Relaxed structures: SnGeTe2

Films of SnGeTe2 with (010) faces were cut to different thicknesses. Each has the bulk's composition, and bare surfaces. Indices refer to the conventional cell of the ordered crystal (Cm). On the hexagonal axes of the simpler crystal in which Ge and Te aren't told apart, (010) is of the type {11-20}. The in-plane lattice was held at the bulk's, and all atoms relaxed.

The (010) surface of SnGeTe2 (Cm), 4.3 Å film, relaxed in PBEsol (GPAW):
8
Lattice="7.5241 0.0252 0 -2.4999 7.0009 0 0 0 15.1466" pbc="T T F"
Te 1.158 1.892 6.446
Te 3.862 5.358 6.444
Sn 3.765 0.122 6.739
Ge -1.248 3.609 6.947
Ge 0.002 0.108 8.2
Sn 2.515 3.623 8.407
Te 5.112 1.857 8.702
Te -0.092 5.392 8.7

The (010) surface of SnGeTe2 (Cm), 6.4 Å film, relaxed in PBEsol (GPAW):
12
Lattice="7.5241 0.0252 0 -2.4999 7.0009 0 0 0 17.2932" pbc="T T F"
Sn 3.96 0.018 6.504
Te 1.001 1.92 6.582
Te 3.76 5.484 6.554
Ge -1.042 3.459 6.792
Ge 7.415 0.154 8.647
Te 5.006 1.899 8.647
Sn 2.466 3.689 8.647
Te -0.11 5.466 8.647
Ge -1.042 3.459 10.501
Te 1.001 1.92 10.711
Te 3.76 5.484 10.739
Sn 3.96 0.018 10.789

The (010) surface of SnGeTe2 (Cm), 8.6 Å film, relaxed in PBEsol (GPAW):
16
Lattice="7.5241 0.0252 0 -2.4999 7.0009 0 0 0 19.4399" pbc="T T F"
Te 1.069 1.873 6.405
Te 3.838 5.447 6.392
Sn 3.839 0.094 6.708
Ge -1.177 3.544 6.868
Ge 0.018 0.085 8.251
Sn 2.532 3.615 8.319
Te 5.085 1.917 8.691
Te -0.13 5.386 8.659
Te 3.835 5.418 10.749
Te 1.12 1.886 10.781
Sn 3.782 0.114 11.12
Ge -1.232 3.586 11.189
Ge 0.073 0.044 12.572
Sn 2.589 3.594 12.731
Te 5.088 1.947 13.048
Te -0.181 5.373 13.035
